Relaxed structures: RbCuO

In RbCuO, one Cu atom in 12 was replaced by Mn or Ag. All runs used one cell of 36 atoms, in which the atoms and the lattice relaxed.

RbCuO (I4/mmm), relaxed in PBEsol (VASP):
{"group": "I4/mmm", "cell": {"a": 9.42, "c": 5.792}, "sites": [["Cu", "8h", 0.1358, 0.1358, 0.5], ["O", "8j", 0, 0.2734, 0.5], ["Rb", "8i", 0, 0.3041, 0]]}

Mn substituting for Cu in RbCuO (I4/mmm), 1 in 12, spin-polarized, relaxed in PBEsol (VASP):
{"group": "Fmm2", "cell": {"a": 13.395, "b": 17.419, "c": 13.347}, "sites": [["Cu", "4a", 0, 0, 0.6964], ["Cu", "8c", 0, 0.1658, 0.1972], ["Cu", "8c", 0, 0.1663, 0.4694], ["Cu", "8d", 0.1356, 0, 0.8307], ["Cu", "16e", 0.1351, 0.1665, 0.3336], ["Mn", "4a", 0, 0, 0.9673], ["O", "8d", 0.1363, 0, 0.6945], ["O", "8d", 0.1381, 0, 0.9683], ["O", "16e", 0.136, 0.1663, 0.4702], ["O", "16e", 0.1363, 0.1665, 0.1972], ["Rb", "8d", 0.1512, 0, 0.485], ["Rb", "8d", 0.1538, 0, 0.184], ["Rb", "16e", 0.1518, 0.167, 0.6819], ["Rb", "16e", 0.1542, 0.1684, 0.9867]]}

Ag substituting for Cu in RbCuO (I4/mmm), 1 in 12, relaxed in PBEsol (VASP):
{"group": "Fmm2", "cell": {"a": 13.472, "b": 17.365, "c": 13.3}, "sites": [["Ag", "4a", 0, 0, 0.9715], ["Cu", "4a", 0, 0, 0.7033], ["Cu", "8c", 0, 0.1661, 0.1959], ["Cu", "8c", 0, 0.1685, 0.4688], ["Cu", "8d", 0.1437, 0, 0.8344], ["Cu", "16e", 0.1342, 0.1671, 0.3326], ["O", "8d", 0.1351, 0, 0.6983], ["O", "8d", 0.152, 0, 0.9705], ["O", "16e", 0.1352, 0.1678, 0.4695], ["O", "16e", 0.1354, 0.1665, 0.1957], ["Rb", "8d", 0.1448, 0, 0.4863], ["Rb", "8d", 0.1549, 0, 0.1814], ["Rb", "16e", 0.1529, 0.1669, 0.6808], ["Rb", "16e", 0.1554, 0.1665, 0.9849]]}
